Relaxed structures: Ca2Ga3Al

In Ca2Ga3Al, every Al atom was replaced by Si, Zn or Ge. Each began in the structure of Ca2Ga3Al, and the atoms and the lattice relaxed within its symmetry.

Ca2Ga3Al (Cm), relaxed in r2SCAN-L (VASP):
{"group": "Cm", "cell": {"a": 10.533, "b": 4.496, "c": 7.327, "beta": 133.3}, "sites": [["Al", "2a", 0.2914, 0, 0.602], ["Ca", "2a", 0.4096, 0.5, 0.4064], ["Ca", "2a", 0.4978, 0.5, 0.9977], ["Ga", "2a", 0.1144, 0.5, 0.8036], ["Ga", "2a", 0.116, 0.5, 0.4194], ["Ga", "2a", 0.2929, 0, 0.9804]]}

Ca2Ga3Al (Cm), relaxed in HSE06 (our DFT code):
{"group": "Cm", "cell": {"a": 10.645, "b": 4.524, "c": 7.423, "beta": 133.42}, "sites": [["Al", "2a", 0.2919, 0, 0.6042], ["Ca", "2a", 0.4082, 0.5, 0.405], ["Ca", "2a", 0.4994, 0.5, 0.9995], ["Ga", "2a", 0.1143, 0.5, 0.801], ["Ga", "2a", 0.1147, 0.5, 0.42], ["Ga", "2a", 0.2935, 0, 0.9796]]}

Ca2Ga3Al (Cm), relaxed in LDA (CP2K):
{"group": "Cm", "cell": {"a": 10.354, "b": 4.429, "c": 7.214, "beta": 133.41}, "sites": [["Al", "2a", 0.2915, 0, 0.6016], ["Ca", "2a", 0.41, 0.5, 0.4068], ["Ca", "2a", 0.4973, 0.5, 0.9976], ["Ga", "2a", 0.1149, 0.5, 0.8039], ["Ga", "2a", 0.1155, 0.5, 0.4185], ["Ga", "2a", 0.2928, 0, 0.981]]}

Ca2Ga3Si (Cm), relaxed in PBEsol (our DFT code):
{"group": "Cm", "cell": {"a": 10.596, "b": 4.294, "c": 7.008, "beta": 130.58}, "sites": [["Ca", "2a", 0.1066, 0, 0.6057], ["Ca", "2a", 0.4858, 0.5, 0.9855], ["Ga", "2a", 0.2124, 0.5, 0.3845], ["Ga", "2a", 0.3826, 0, 0.2023], ["Ga", "2a", 0.3883, 0, 0.5853], ["Si", "2a", 0.2022, 0.5, 0.0019]]}

Ca2Ga3Si (Cm), relaxed in r2SCAN+D3(BJ) (our DFT code):
{"group": "Cm", "cell": {"a": 10.65, "b": 4.272, "c": 7.024, "beta": 130.43}, "sites": [["Ca", "2a", 0.108, 0, 0.6061], ["Ca", "2a", 0.4844, 0.5, 0.9851], ["Ga", "2a", 0.2145, 0.5, 0.3842], ["Ga", "2a", 0.3812, 0, 0.2033], ["Ga", "2a", 0.3889, 0, 0.5859], ["Si", "2a", 0.2009, 0.5, 0.0006]]}

Ca2Ga3Si (Cm), relaxed in HSE06 (our DFT code):
{"group": "Cm", "cell": {"a": 10.757, "b": 4.326, "c": 7.125, "beta": 130.34}, "sites": [["Ca", "2a", 0.1079, 0, 0.6066], ["Ca", "2a", 0.4852, 0.5, 0.9854], ["Ga", "2a", 0.2156, 0.5, 0.3819], ["Ga", "2a", 0.3795, 0, 0.2051], ["Ga", "2a", 0.3884, 0, 0.5882], ["Si", "2a", 0.2013, 0.5, 0.9979]]}

Ca2Ga3Si (Cm), relaxed in LDA (CP2K):
{"group": "Cm", "cell": {"a": 10.498, "b": 4.232, "c": 6.934, "beta": 130.61}, "sites": [["Ca", "2a", 0.1068, 0, 0.6052], ["Ca", "2a", 0.4854, 0.5, 0.9853], ["Ga", "2a", 0.2113, 0.5, 0.3846], ["Ga", "2a", 0.3837, 0, 0.2029], ["Ga", "2a", 0.3882, 0, 0.5852], ["Si", "2a", 0.2025, 0.5, 0.0021]]}

Ca2Ga3Zn (Cm), relaxed in r2SCAN (our DFT code):
{"group": "Cm", "cell": {"a": 10.569, "b": 4.452, "c": 7.33, "beta": 133.75}, "sites": [["Ca", "2a", 0.4108, 0.5, 0.4087], ["Ca", "2a", 0.4978, 0.5, 0.9945], ["Ga", "2a", 0.1131, 0.5, 0.804], ["Ga", "2a", 0.1188, 0.5, 0.423], ["Ga", "2a", 0.2941, 0, 0.9829], ["Zn", "2a", 0.2875, 0, 0.5962]]}

Ca2Ga3Zn (Cm), relaxed in PBEsol (our DFT code):
{"group": "Cm", "cell": {"a": 10.485, "b": 4.43, "c": 7.251, "beta": 133.76}, "sites": [["Ca", "2a", 0.4102, 0.5, 0.4124], ["Ca", "2a", 0.4989, 0.5, 0.0021], ["Ga", "2a", 0.1123, 0.5, 0.4202], ["Ga", "2a", 0.1192, 0.5, 0.8146], ["Ga", "2a", 0.2937, 0, 0.6061], ["Zn", "2a", 0.2878, 0, 0.9794]]}

Ca2Ga3Zn (Cm), relaxed in r2SCAN+D3(BJ) (our DFT code):
{"group": "Cm", "cell": {"a": 10.487, "b": 4.423, "c": 7.263, "beta": 133.69}, "sites": [["Ca", "2a", 0.4097, 0.5, 0.4076], ["Ca", "2a", 0.4988, 0.5, 0.9957], ["Ga", "2a", 0.1131, 0.5, 0.8039], ["Ga", "2a", 0.1188, 0.5, 0.4235], ["Ga", "2a", 0.294, 0, 0.9824], ["Zn", "2a", 0.2877, 0, 0.5965]]}

Ca2Ga3Zn (Cm), relaxed in HSE06 (our DFT code):
{"group": "Cm", "cell": {"a": 10.641, "b": 4.498, "c": 7.361, "beta": 133.42}, "sites": [["Ca", "2a", 0.4113, 0.5, 0.4091], ["Ca", "2a", 0.4971, 0.5, 0.9943], ["Ga", "2a", 0.1145, 0.5, 0.8047], ["Ga", "2a", 0.1184, 0.5, 0.4219], ["Ga", "2a", 0.294, 0, 0.9845], ["Zn", "2a", 0.2868, 0, 0.5948]]}

Ca2Ga3Zn (Cm), relaxed in LDA (CP2K):
{"group": "Cm", "cell": {"a": 10.345, "b": 4.376, "c": 7.163, "beta": 133.81}, "sites": [["Ca", "2a", 0.4112, 0.5, 0.4091], ["Ca", "2a", 0.4981, 0.5, 0.9948], ["Ga", "2a", 0.112, 0.5, 0.805], ["Ga", "2a", 0.1194, 0.5, 0.4233], ["Ga", "2a", 0.2937, 0, 0.9815], ["Zn", "2a", 0.2877, 0, 0.5956]]}

Ca2Ga3Ge (Cm), relaxed in PBEsol (our DFT code):
{"group": "Cm", "cell": {"a": 10.63, "b": 4.33, "c": 7.04, "beta": 130.01}, "sites": [["Ca", "2a", 0.1058, 0, 0.607], ["Ca", "2a", 0.4873, 0.5, 0.9844], ["Ga", "2a", 0.2088, 0.5, 0.3863], ["Ga", "2a", 0.3803, 0, 0.5747], ["Ga", "2a", 0.391, 0, 0.2108], ["Ge", "2a", 0.2047, 0.5, 0.002]]}

Ca2Ga3Ge (Cm), relaxed in r2SCAN-L (VASP):
{"group": "Cm", "cell": {"a": 10.735, "b": 4.32, "c": 7.103, "beta": 129.43}, "sites": [["Ca", "2a", 0.1069, 0, 0.6084], ["Ca", "2a", 0.486, 0.5, 0.982], ["Ga", "2a", 0.2074, 0.5, 0.3822], ["Ga", "2a", 0.3781, 0, 0.5743], ["Ga", "2a", 0.3927, 0, 0.2164], ["Ge", "2a", 0.2068, 0.5, 0.0019]]}

Ca2Ga3Ge (Cm), relaxed in r2SCAN+D3(BJ) (our DFT code):
{"group": "Cm", "cell": {"a": 10.634, "b": 4.308, "c": 7.059, "beta": 129.72}, "sites": [["Ca", "2a", 0.1069, 0, 0.6087], ["Ca", "2a", 0.4863, 0.5, 0.9826], ["Ga", "2a", 0.2082, 0.5, 0.383], ["Ga", "2a", 0.3787, 0, 0.5734], ["Ga", "2a", 0.392, 0, 0.2145], ["Ge", "2a", 0.2058, 0.5, 0.003]]}

Ca2Ga3Ge (Cm), relaxed in HSE06 (our DFT code):
{"group": "Cm", "cell": {"a": 10.762, "b": 4.368, "c": 7.168, "beta": 129.75}, "sites": [["Ca", "2a", 0.1064, 0, 0.6077], ["Ca", "2a", 0.487, 0.5, 0.9837], ["Ga", "2a", 0.2096, 0.5, 0.382], ["Ga", "2a", 0.3794, 0, 0.5762], ["Ga", "2a", 0.3899, 0, 0.2147], ["Ge", "2a", 0.2057, 0.5, 0.0008]]}

Ca2Ga3Ge (Cm), relaxed in LDA (CP2K):
{"group": "Cm", "cell": {"a": 10.531, "b": 4.263, "c": 6.96, "beta": 129.99}, "sites": [["Ca", "2a", 0.1062, 0, 0.6066], ["Ca", "2a", 0.4865, 0.5, 0.9837], ["Ga", "2a", 0.2079, 0.5, 0.3859], ["Ga", "2a", 0.3803, 0, 0.5751], ["Ga", "2a", 0.3917, 0, 0.2111], ["Ge", "2a", 0.2052, 0.5, 0.0028]]}
